Relaxed structures: Ti6N2O

In Ti6N2O, every Ti atom was replaced by V, Zr or Hf. Each began in the structure of Ti6N2O, and the atoms and the lattice relaxed within its symmetry.

Ti6N2O (P-31m), relaxed in LDA (Quantum ESPRESSO):
{"group": "P-31m", "cell": {"a": 5.101, "c": 4.682}, "sites": [["N", "2c", "1/3", "2/3", 0], ["O", "1a", 0, 0, 0], ["Ti", "6k", 0, 0.3367, 0.2499]]}

Ti6N2O (P-31m), relaxed in rMS-RPBEl (VASP):
{"group": "P-31m", "cell": {"a": 5.199, "c": 4.785}, "sites": [["N", "2c", "1/3", "2/3", 0], ["O", "1a", 0, 0, 0], ["Ti", "6k", 0, 0.3374, 0.254]]}

V6N2O (P-31m), relaxed in PBEsol (our DFT code):
{"group": "P-31m", "cell": {"a": 4.947, "c": 4.378}, "sites": [["N", "2c", "1/3", "2/3", 0], ["O", "1a", 0, 0, 0], ["V", "6k", 0, 0.339, 0.2527]]}

V6N2O (P-31m), relaxed in LDA (Quantum ESPRESSO):
{"group": "P-31m", "cell": {"a": 4.912, "c": 4.338}, "sites": [["N", "2c", "1/3", "2/3", 0], ["O", "1a", 0, 0, 0], ["V", "6k", 0, 0.3385, 0.2529]]}

V6N2O (P-31m), relaxed in r2SCAN+rVV10 (VASP):
{"group": "P-31m", "cell": {"a": 4.926, "c": 4.459}, "sites": [["N", "2c", "1/3", "2/3", 0], ["O", "1a", 0, 0, 0], ["V", "6k", 0, 0.3404, 0.2597]]}

V6N2O (P-31m), relaxed in rMS-RPBEl (VASP):
{"group": "P-31m", "cell": {"a": 4.953, "c": 4.472}, "sites": [["N", "2c", "1/3", "2/3", 0], ["O", "1a", 0, 0, 0], ["V", "6k", 0, 0.3406, 0.2594]]}

Zr6N2O (P-31m), relaxed in PBEsol (our DFT code):
{"group": "P-31m", "cell": {"a": 5.652, "c": 5.168}, "sites": [["N", "2c", "1/3", "2/3", 0], ["O", "1a", 0, 0, 0], ["Zr", "6k", 0, 0.3373, 0.2441]]}

Zr6N2O (P-31m), relaxed in LDA (Quantum ESPRESSO):
{"group": "P-31m", "cell": {"a": 5.613, "c": 5.131}, "sites": [["N", "2c", "1/3", "2/3", 0], ["O", "1a", 0, 0, 0], ["Zr", "6k", 0, 0.3369, 0.244]]}

Zr6N2O (P-31m), relaxed in r2SCAN+rVV10 (VASP):
{"group": "P-31m", "cell": {"a": 5.684, "c": 5.215}, "sites": [["N", "2c", "1/3", "2/3", 0], ["O", "1a", 0, 0, 0], ["Zr", "6k", 0, 0.3372, 0.2467]]}

Zr6N2O (P-31m), relaxed in rMS-RPBEl (VASP):
{"group": "P-31m", "cell": {"a": 5.708, "c": 5.223}, "sites": [["N", "2c", "1/3", "2/3", 0], ["O", "1a", 0, 0, 0], ["Zr", "6k", 0, 0.3379, 0.2455]]}

Hf6N2O (P-31m), relaxed in PBEsol (our DFT code):
{"group": "P-31m", "cell": {"a": 5.559, "c": 5.098}, "sites": [["Hf", "6k", 0, 0.338, 0.2512], ["N", "2c", "1/3", "2/3", 0], ["O", "1a", 0, 0, 0]]}

Hf6N2O (P-31m), relaxed in LDA (Quantum ESPRESSO):
{"group": "P-31m", "cell": {"a": 5.512, "c": 5.053}, "sites": [["Hf", "6k", 0, 0.3375, 0.2505], ["N", "2c", "1/3", "2/3", 0], ["O", "1a", 0, 0, 0]]}

Hf6N2O (P-31m), relaxed in r2SCAN+rVV10 (VASP):
{"group": "P-31m", "cell": {"a": 5.556, "c": 5.125}, "sites": [["Hf", "6k", 0, 0.3378, 0.2537], ["N", "2c", "1/3", "2/3", 0], ["O", "1a", 0, 0, 0]]}

Hf6N2O (P-31m), relaxed in rMS-RPBEl (VASP):
{"group": "P-31m", "cell": {"a": 5.582, "c": 5.13}, "sites": [["Hf", "6k", 0, 0.3384, 0.2526], ["N", "2c", "1/3", "2/3", 0], ["O", "1a", 0, 0, 0]]}

Hf6N2O (P-31m), held on the lattice of Ti6N2O, relaxed in r2SCAN (our DFT code):
{"group": "P-31m", "cell": {"a": 5.168, "c": 4.767}, "sites": [["Hf", "6k", 0, 0.3352, 0.262], ["N", "2c", "1/3", "2/3", 0], ["O", "1a", 0, 0, 0]]}

Hf6N2O (P-31m), held on the lattice of Ti6N2O, relaxed in PBEsol (our DFT code):
{"group": "P-31m", "cell": {"a": 5.143, "c": 4.722}, "sites": [["Hf", "6k", 0, 0.3351, 0.2609], ["N", "2c", "1/3", "2/3", 0], ["O", "1a", 0, 0, 0]]}

Hf6N2O (P-31m), held on the lattice of Ti6N2O, relaxed in LDA (Quantum ESPRESSO):
{"group": "P-31m", "cell": {"a": 5.101, "c": 4.682}, "sites": [["Hf", "6k", 0, 0.3348, 0.2612], ["N", "2c", "1/3", "2/3", 0], ["O", "1a", 0, 0, 0]]}

Hf6N2O (P-31m), held on the lattice of Ti6N2O, relaxed in r2SCAN+rVV10 (VASP):
{"group": "P-31m", "cell": {"a": 5.163, "c": 4.766}, "sites": [["Hf", "6k", 0, 0.335, 0.2616], ["N", "2c", "1/3", "2/3", 0], ["O", "1a", 0, 0, 0]]}

Hf6N2O (P-31m), held on the lattice of Ti6N2O, relaxed in rMS-RPBEl (VASP):
{"group": "P-31m", "cell": {"a": 5.199, "c": 4.785}, "sites": [["Hf", "6k", 0, 0.3354, 0.2604], ["N", "2c", "1/3", "2/3", 0], ["O", "1a", 0, 0, 0]]}
